Crystal record: BaIrS2 (Cmcm)

This crystal was modelled from BaIrO2 (Cmcm) by replacing O by S.

r2SCAN: meta-GGA DFT (our DFT code), gave the structure
HSE06: hybrid DFT (our DFT code), at the r2SCAN geometry
PBEsol: plane-wave DFT (our DFT code), relaxed for itself
MACE-MPA-0: machine-learned potential, relaxed for itself

Computing times, on virtual CPUs of a shared AMD EPYC server
Method | k-points | One run
r2SCAN (our DFT code) | 7×7×7 | 74 s on 1 CPU
r2SCAN (GPAW) | 7×7×7 | not given
PBEsol (our DFT code) | 7×7×7 | 49 s on 1 CPU
mBEEF (VASP) | 7×7×7 | not given
LAK (VASP) | 7×7×7 | not given
HSE06 (our DFT code) | 6×6×6 | 71 s on 6 CPUs
HISS (our DFT code) | 6×6×6 | 58 s on 6 CPUs
MACE-MPA-0 | n/a | under 1 s on 1 CPU
One run is the wall time to compute the 8-atom cell from scratch, at fixed geometry with those k-points, plus any analysis of its bands, orbitals and charges, which differs between methods.

The formation energy's elemental references include the S8 molecule. HSE06 tends to make a metal's bands too wide and its moments too large, so a GGA is often nearer to measurement. The density of states is a broadened average over interpolated bands, and can be 20% or more from the value at the Fermi level itself.

The crystal is orthorhombic, Cmcm (No. 63), with a = 6.668 Å, b = 10.836 Å, c = 5.512 Å. Its sites are S 8g (0.265, 0.4025, 1/4); Ba 4c (0, 0.6506, 1/4); Ir 4a (0, 0, 0).

Method | Formation energy (eV/atom) | Volume per atom (Å³) | Bulk modulus (GPa) | Density of states within 0.4 eV of E_F (states/eV per atom)
r2SCAN | −1.305 | 24.89 | n/a | 0.44
HSE06 | n/a | n/a | n/a | 0.33
PBEsol | −1.136 | 23.84 | n/a | 0.45
MACE-MPA-0 | −1.032 | 24.56 | 55 | n/a

It has no band gap in r2SCAN, and the states at the Fermi level are mainly Ir d and S p. It has none in HSE06 or HISS either.

At 0 K, PBEsol finds no imaginary vibration at the zone centre.